Crystal record: TiNbO4 (P21/c)

This crystal was built from RuNbO4 (P21/c; itself made from RuO2 by substitution) by replacing Ru by Ti.

How was it computed?
The geometry is from PBEsol (VASP, 520 eV cutoff) under symmetry constraints. Values from the machine-learned potential SevenNet-0 follow a separate relaxation.

Computing times, on virtual CPUs of a shared server
Method | k-points | One run
PBEsol (VASP) | 7×7×7 | 3.3 min on 4 CPUs
SCAN (VASP) | 7×7×7 | 3.4 min on 8 CPUs
SevenNet-0 | n/a | under 1 s on 1 CPU
One run is the wall time to compute the 12-atom cell from scratch, at fixed geometry with those k-points, plus any analysis of its bands, orbitals and charges, which differs between methods.

The density of states is a broadened average over interpolated bands, and can be 20% or more from the value at the Fermi level itself.

Where are the atoms?
data_TiNbO4
_symmetry_space_group_name_H-M 'P21/c'
_symmetry_Int_Tables_number 14
_cell_length_a 5.575
_cell_length_b 4.717
_cell_length_c 5.594
_cell_angle_alpha 90
_cell_angle_beta 115.54
_cell_angle_gamma 90
loop_
_atom_site_label
_atom_site_fract_x
_atom_site_fract_y
_atom_site_fract_z
O1 0.8474 0.3022 0.1488
O2 0.3499 0.2002 0.1531
Nb1 0 0 0
Ti1 0.5 0 0.5

What does the calculation predict?
Method | Formation energy (eV/atom) | Volume per atom (Å³) | Bulk modulus (GPa) | Density of states within 0.4 eV of E_F (states/eV per atom)
PBEsol | −2.903 | 11.06 | n/a | 0.51
SevenNet-0 | −2.753 | 11.55 | 197 | n/a

It has no band gap in PBEsol, and the states at the Fermi level are mainly Ti d and Nb d.

What has been measured?
A sample of this composition has been made, with a cell that fits P42/mnm (quoted by Hiroi, 2015).

What is known of its stability?
At 0 K, SevenNet-0 finds no imaginary vibration in a supercell of 24 atoms.